Trigonal SnPbSi2 from first principles

SnPbSi2 was built from GeSi3 (P3m1; itself made from Si by substitution) by replacing Ge by Sn, then replacing 33.3% of the Si by Pb in an ordered pattern.

How was it computed?
LDA: plane-wave DFT (GPAW), gave the structure
PET-OMAD-S: machine-learned potential, relaxed for itself
LAK: meta-GGA DFT (VASP), relaxed for itself

Computing times, on virtual CPUs of a shared server
Method | k-points | One run
LDA (GPAW) | 11×11×6 | 2.2 min on 2 CPUs
LAK (VASP) | 11×11×6 | not given
PET-OMAD-S | n/a | under 1 s on 1 CPU
One run is the wall time to compute the 4-atom cell from scratch, at fixed geometry with those k-points, plus any analysis of its bands, orbitals and charges, which differs between methods.

What does the calculation predict?
Property | LDA | PET-OMAD-S | LAK
Formation energy (eV/atom) | 0.296 | 0.304 | 0.367
Volume per atom (Å³) | 27.31 | 28.15 | 30.03
Bulk modulus (GPa) | n/a | 52 | n/a

It has no band gap in LDA.

What is known of its stability?
At 0 K, PET-OMAD-S finds no imaginary vibration in a supercell of 16 atoms. In LDA it is unstable against its elements.

Where are the atoms?
{"space_group": "P3m1 (No. 156)", "abc_angstrom": [4.246, 4.246, 6.998], "angles": [90, 90, 120], "sites": [["Pb", "1a", 0, 0, 0.0636], ["Si", "1a", 0, 0, 0.4424], ["Si", "1b", 0.3333, 0.6667, 0.9318], ["Sn", "1b", 0.3333, 0.6667, 0.5622]]}